Na3BiSe4 (I-42m)

Na3BiSe4 was modelled from Cu3SbSe4 (I-42m) by replacing Cu by Na, then replacing Sb by Bi.

Method
Structure relaxed by r2SCAN in our DFT code. Also run on that structure: the hybrid HSE06 (our DFT code). Relaxed separately: PBEsol (our DFT code).

Computing times, on virtual CPUs of a shared AMD EPYC server
Method | k-points | One run
r2SCAN (our DFT code) | 6×6×6 | 88 s on 1 CPU
PBEsol (our DFT code) | 6×6×6 | 51 s on 1 CPU
SCAN (VASP) | 6×6×6 | not given
TASK (GPAW) | 6×6×6 | not given
HSE06 (our DFT code) | 3×3×3 | 65 s on 1 CPU
DSH (our DFT code) | 3×3×3 | 98 s on 1 CPU
One run is the wall time to compute the 8-atom cell from scratch, at fixed geometry with those k-points, plus any analysis of its bands, orbitals and charges, which differs between methods. One run of DSH (our DFT code) leaves out the run for its permittivity.

Spin-orbit coupling is left out of the properties listed below, though the crystal holds Bi.

Structure
The crystal is tetragonal, I-42m (No. 121), with a = 6.733 Å, c = 11.933 Å. Its sites are Na 2a (0, 0, 0), 4d (0, 1/2, 1/4); Se 8i (0.225, 0.225, 0.3773); Bi 2b (0, 0, 1/2). Na has 4 Se at 2.83 to 3.00 Å; Bi has 4 Se at 2.59 Å.

Properties
Property | Method and value
Band gap (eV) | r2SCAN gives 1.12, HSE06 gives 1.74, PBEsol gives 0.81
Formation energy (eV/atom) | r2SCAN gives −0.728, PBEsol gives −0.535
Volume per atom (Å³) | r2SCAN gives 33.81, PBEsol gives 33.30
Harmonic-mean electron mass (m_e) | r2SCAN gives 0.521, PBEsol gives 0.372
Harmonic-mean hole mass (m_e) | r2SCAN gives 1.56, PBEsol gives 1.37

In r2SCAN the gap is indirect; the valence edge is mainly Se p; the conduction edge is mainly Se p. The hybrid DSH in our DFT code disagrees on the band gap, giving 2.53 eV. PBEsol in the program VASP has no result, as it relaxes the crystal to another structure. Local-orbital optB88-vdW in the program CP2K has no result, as it failed a test of convergence.

Stability
At 0 K, r2SCAN finds no imaginary vibration at the zone centre, though PBEsol finds almost no stiffness against one strain.